Relaxed structures: AgCuIn2Se4

In AgCuIn2Se4 at 4 GPa, every In atom was replaced by Al, Sc, Ga or Bi. Each began in the structure of AgCuIn2Se4, and the atoms and the lattice relaxed at 4 GPa within its symmetry.

AgCuIn2Se4 (I-4), at 4 GPa, relaxed in r2SCAN (our DFT code):
{"group": "I-4", "cell": {"a": 5.819, "c": 11.669}, "sites": [["Ag", "2a", 0, 0, 0], ["Cu", "2d", 0, 0.5, 0.75], ["In", "2b", 0, 0, 0.5], ["In", "2c", 0, 0.5, 0.25], ["Se", "8g", 0.2339, 0.7355, 0.6322]]}

AgCuIn2Se4 (I-4), at 4 GPa, relaxed in PBEsol+U (VASP):
{"group": "I-4", "cell": {"a": 5.773, "c": 11.6}, "sites": [["Ag", "2a", 0, 0, 0], ["Cu", "2d", 0, 0.5, 0.75], ["In", "2b", 0, 0, 0.5], ["In", "2c", 0, 0.5, 0.25], ["Se", "8g", 0.2318, 0.265, 0.8683]]}

AgCuIn2Se4 (I-4), at 4 GPa, relaxed in r2SCAN+SOC (our DFT code):
{"group": "I-4", "cell": {"a": 5.818, "c": 11.668}, "sites": [["Ag", "2a", 0, 0, 0], ["Cu", "2d", 0, 0.5, 0.75], ["In", "2b", 0, 0, 0.5], ["In", "2c", 0, 0.5, 0.25], ["Se", "8g", 0.2339, 0.7355, 0.6321]]}

AgCuIn2Se4 (I-4), at 4 GPa, relaxed in SCAN+rVV10 (VASP):
{"group": "I-4", "cell": {"a": 5.781, "c": 11.616}, "sites": [["Ag", "2a", 0, 0, 0], ["Cu", "2d", 0, 0.5, 0.75], ["In", "2b", 0, 0, 0.5], ["In", "2c", 0, 0.5, 0.25], ["Se", "8g", 0.234, 0.266, 0.868]]}

AgCuIn2Se4 (I-4), at 4 GPa, relaxed in PBE0-1/3 (our DFT code):
{"group": "I-4", "cell": {"a": 5.836, "c": 11.606}, "sites": [["Ag", "2a", 0, 0, 0], ["Cu", "2d", 0, 0.5, 0.75], ["In", "2b", 0, 0, 0.5], ["In", "2c", 0, 0.5, 0.25], ["Se", "8g", 0.2357, 0.7413, 0.6315]]}

AgCuIn2Se4 (I-4), at 4 GPa, relaxed in LDA (CP2K):
{"group": "I-4", "cell": {"a": 5.741, "c": 11.541}, "sites": [["Ag", "2a", 0, 0, 0], ["Cu", "2d", 0, 0.5, 0.75], ["In", "2b", 0, 0, 0.5], ["In", "2c", 0, 0.5, 0.25], ["Se", "8g", 0.2307, 0.2651, 0.8684]]}

AgCuAl2Se4 (I-4), at 4 GPa, relaxed in r2SCAN (our DFT code):
{"group": "I-4", "cell": {"a": 5.673, "c": 10.869}, "sites": [["Ag", "2a", 0, 0, 0], ["Al", "2b", 0, 0, 0.5], ["Al", "2c", 0, 0.5, 0.25], ["Cu", "2d", 0, 0.5, 0.75], ["Se", "8g", 0.2324, 0.2352, 0.3679]]}

AgCuAl2Se4 (I-4), at 4 GPa, relaxed in PBEsol (our DFT code):
{"group": "I-4", "cell": {"a": 5.615, "c": 10.896}, "sites": [["Ag", "2a", 0, 0, 0], ["Al", "2b", 0, 0, 0.5], ["Al", "2c", 0, 0.5, 0.25], ["Cu", "2d", 0, 0.5, 0.75], ["Se", "8g", 0.2354, 0.7622, 0.6319]]}

AgCuAl2Se4 (I-4), at 4 GPa, relaxed in r2SCAN+SOC (our DFT code):
{"group": "I-4", "cell": {"a": 5.672, "c": 10.871}, "sites": [["Ag", "2a", 0, 0, 0], ["Al", "2b", 0, 0, 0.5], ["Al", "2c", 0, 0.5, 0.25], ["Cu", "2d", 0, 0.5, 0.75], ["Se", "8g", 0.2324, 0.2352, 0.3679]]}

AgCuAl2Se4 (I-4), at 4 GPa, relaxed in PBE0-1/3 (our DFT code):
{"group": "I-4", "cell": {"a": 5.698, "c": 10.815}, "sites": [["Ag", "2a", 0, 0, 0], ["Al", "2b", 0, 0, 0.5], ["Al", "2c", 0, 0.5, 0.25], ["Cu", "2d", 0, 0.5, 0.75], ["Se", "8g", 0.229, 0.2368, 0.3685]]}

AgCuAl2Se4 (I-4), at 4 GPa, relaxed in HSE06 (our DFT code):
{"group": "I-4", "cell": {"a": 5.7, "c": 10.856}, "sites": [["Ag", "2a", 0, 0, 0], ["Al", "2b", 0, 0, 0.5], ["Al", "2c", 0, 0.5, 0.25], ["Cu", "2d", 0, 0.5, 0.75], ["Se", "8g", 0.2301, 0.2366, 0.3684]]}

AgCuAl2Se4 (I-4), at 4 GPa, relaxed in LDA (CP2K):
{"group": "I-4", "cell": {"a": 5.579, "c": 10.834}, "sites": [["Ag", "2a", 0, 0, 0], ["Al", "2b", 0, 0, 0.5], ["Al", "2c", 0, 0.5, 0.25], ["Cu", "2d", 0, 0.5, 0.75], ["Se", "8g", 0.2356, 0.7628, 0.6318]]}

AgCuSc2Se4 (I-4), at 4 GPa, relaxed in r2SCAN (our DFT code):
{"group": "I-4", "cell": {"a": 5.692, "c": 11.988}, "sites": [["Ag", "2a", 0, 0, 0], ["Cu", "2d", 0, 0.5, 0.75], ["Sc", "2b", 0, 0, 0.5], ["Sc", "2c", 0, 0.5, 0.25], ["Se", "8g", 0.2334, 0.743, 0.6322]]}

AgCuSc2Se4 (I-4), at 4 GPa, relaxed in PBEsol (our DFT code):
{"group": "I-4", "cell": {"a": 5.58, "c": 12.082}, "sites": [["Ag", "2a", 0, 0, 0], ["Cu", "2d", 0, 0.5, 0.75], ["Sc", "2b", 0, 0, 0.5], ["Sc", "2c", 0, 0.5, 0.25], ["Se", "8g", 0.2337, 0.7398, 0.6318]]}

AgCuSc2Se4 (I-4), at 4 GPa, relaxed in r2SCAN+SOC (our DFT code):
{"group": "I-4", "cell": {"a": 5.69, "c": 11.992}, "sites": [["Ag", "2a", 0, 0, 0], ["Cu", "2d", 0, 0.5, 0.75], ["Sc", "2b", 0, 0, 0.5], ["Sc", "2c", 0, 0.5, 0.25], ["Se", "8g", 0.2334, 0.743, 0.6322]]}

AgCuSc2Se4 (I-4), at 4 GPa, relaxed in PBE0-1/3 (our DFT code):
{"group": "I-4", "cell": {"a": 5.719, "c": 11.993}, "sites": [["Ag", "2a", 0, 0, 0], ["Cu", "2d", 0, 0.5, 0.75], ["Sc", "2b", 0, 0, 0.5], ["Sc", "2c", 0, 0.5, 0.25], ["Se", "8g", 0.2349, 0.7469, 0.6316]]}

AgCuSc2Se4 (I-4), at 4 GPa, relaxed in HSE06 (our DFT code):
{"group": "I-4", "cell": {"a": 5.717, "c": 12.011}, "sites": [["Ag", "2a", 0, 0, 0], ["Cu", "2d", 0, 0.5, 0.75], ["Sc", "2b", 0, 0, 0.5], ["Sc", "2c", 0, 0.5, 0.25], ["Se", "8g", 0.2346, 0.746, 0.6317]]}

AgCuSc2Se4 (I-4), at 4 GPa, relaxed in LDA (CP2K):
{"group": "I-4", "cell": {"a": 5.563, "c": 11.921}, "sites": [["Ag", "2a", 0, 0, 0], ["Cu", "2d", 0, 0.5, 0.75], ["Sc", "2b", 0, 0, 0.5], ["Sc", "2c", 0, 0.5, 0.25], ["Se", "8g", 0.2341, 0.7409, 0.6317]]}

AgCuGa2Se4 (I-4), at 4 GPa, relaxed in r2SCAN (our DFT code):
{"group": "I-4", "cell": {"a": 5.682, "c": 10.934}, "sites": [["Ag", "2a", 0, 0, 0], ["Cu", "2d", 0, 0.5, 0.75], ["Ga", "2b", 0, 0, 0.5], ["Ga", "2c", 0, 0.5, 0.25], ["Se", "8g", 0.2349, 0.7622, 0.632]]}

AgCuGa2Se4 (I-4), at 4 GPa, relaxed in PBEsol (our DFT code):
{"group": "I-4", "cell": {"a": 5.626, "c": 10.949}, "sites": [["Ag", "2a", 0, 0, 0], ["Cu", "2d", 0, 0.5, 0.75], ["Ga", "2b", 0, 0, 0.5], ["Ga", "2c", 0, 0.5, 0.25], ["Se", "8g", 0.2353, 0.7574, 0.6317]]}

AgCuGa2Se4 (I-4), at 4 GPa, relaxed in r2SCAN+SOC (our DFT code):
{"group": "I-4", "cell": {"a": 5.681, "c": 10.935}, "sites": [["Ag", "2a", 0, 0, 0], ["Cu", "2d", 0, 0.5, 0.75], ["Ga", "2b", 0, 0, 0.5], ["Ga", "2c", 0, 0.5, 0.25], ["Se", "8g", 0.2349, 0.7622, 0.6319]]}

AgCuGa2Se4 (I-4), at 4 GPa, relaxed in PBE0-1/3 (our DFT code):
{"group": "I-4", "cell": {"a": 5.708, "c": 10.876}, "sites": [["Ag", "2a", 0, 0, 0], ["Cu", "2d", 0, 0.5, 0.75], ["Ga", "2b", 0, 0, 0.5], ["Ga", "2c", 0, 0.5, 0.25], ["Se", "8g", 0.2336, 0.2367, 0.3686]]}

AgCuGa2Se4 (I-4), at 4 GPa, relaxed in HSE06 (our DFT code):
{"group": "I-4", "cell": {"a": 5.712, "c": 10.931}, "sites": [["Ag", "2a", 0, 0, 0], ["Cu", "2d", 0, 0.5, 0.75], ["Ga", "2b", 0, 0, 0.5], ["Ga", "2c", 0, 0.5, 0.25], ["Se", "8g", 0.2353, 0.2364, 0.3685]]}

AgCuGa2Se4 (I-4), at 4 GPa, relaxed in LDA (CP2K):
{"group": "I-4", "cell": {"a": 5.595, "c": 10.903}, "sites": [["Ag", "2a", 0, 0, 0], ["Cu", "2d", 0, 0.5, 0.75], ["Ga", "2b", 0, 0, 0.5], ["Ga", "2c", 0, 0.5, 0.25], ["Se", "8g", 0.2355, 0.7571, 0.6315]]}

AgCuBi2Se4 (I-4), at 4 GPa, relaxed in r2SCAN (our DFT code):
{"group": "I-4", "cell": {"a": 5.94, "c": 12.599}, "sites": [["Ag", "2a", 0, 0, 0], ["Bi", "2b", 0, 0, 0.5], ["Bi", "2c", 0, 0.5, 0.25], ["Cu", "2d", 0, 0.5, 0.75], ["Se", "8g", 0.2032, 0.2667, 0.8677]]}

AgCuBi2Se4 (I-4), at 4 GPa, relaxed in PBEsol (our DFT code):
{"group": "I-4", "cell": {"a": 5.86, "c": 12.587}, "sites": [["Ag", "2a", 0, 0, 0], ["Bi", "2b", 0, 0, 0.5], ["Bi", "2c", 0, 0.5, 0.25], ["Cu", "2d", 0, 0.5, 0.75], ["Se", "8g", 0.1993, 0.2658, 0.8682]]}

AgCuBi2Se4 (I-4), at 4 GPa, relaxed in PBEsol+U (VASP):
{"group": "I-4", "cell": {"a": 5.842, "c": 12.658}, "sites": [["Ag", "2a", 0, 0, 0], ["Bi", "2b", 0, 0, 0.5], ["Bi", "2c", 0, 0.5, 0.25], ["Cu", "2d", 0, 0.5, 0.75], ["Se", "8g", 0.1998, 0.2656, 0.8684]]}

AgCuBi2Se4 (I-4), at 4 GPa, relaxed in r2SCAN+SOC (our DFT code):
{"group": "I-4", "cell": {"a": 5.952, "c": 12.576}, "sites": [["Ag", "2a", 0, 0, 0], ["Bi", "2b", 0, 0, 0.5], ["Bi", "2c", 0, 0.5, 0.25], ["Cu", "2d", 0, 0.5, 0.75], ["Se", "8g", 0.2005, 0.2667, 0.8676]]}

AgCuBi2Se4 (I-4), at 4 GPa, relaxed in SCAN+rVV10 (VASP):
{"group": "I-4", "cell": {"a": 5.885, "c": 12.589}, "sites": [["Ag", "2a", 0, 0, 0], ["Bi", "2b", 0, 0, 0.5], ["Bi", "2c", 0, 0.5, 0.25], ["Cu", "2d", 0, 0.5, 0.75], ["Se", "8g", 0.2004, 0.2666, 0.8678]]}

AgCuBi2Se4 (I-4), at 4 GPa, relaxed in PBE0-1/3 (our DFT code):
{"group": "I-4", "cell": {"a": 5.899, "c": 12.798}, "sites": [["Ag", "2a", 0, 0, 0], ["Bi", "2b", 0, 0, 0.5], ["Bi", "2c", 0, 0.5, 0.25], ["Cu", "2d", 0, 0.5, 0.75], ["Se", "8g", 0.2099, 0.2652, 0.8687]]}

AgCuBi2Se4 (I-4), at 4 GPa, relaxed in HSE06 (our DFT code):
{"group": "I-4", "cell": {"a": 5.92, "c": 12.761}, "sites": [["Ag", "2a", 0, 0, 0], ["Bi", "2b", 0, 0, 0.5], ["Bi", "2c", 0, 0.5, 0.25], ["Cu", "2d", 0, 0.5, 0.75], ["Se", "8g", 0.2082, 0.2655, 0.8685]]}

AgCuBi2Se4 (I-4), at 4 GPa, relaxed in LDA (CP2K):
{"group": "I-4", "cell": {"a": 5.837, "c": 12.521}, "sites": [["Ag", "2a", 0, 0, 0], ["Bi", "2b", 0, 0, 0.5], ["Bi", "2c", 0, 0.5, 0.25], ["Cu", "2d", 0, 0.5, 0.75], ["Se", "8g", 0.1984, 0.2654, 0.8683]]}
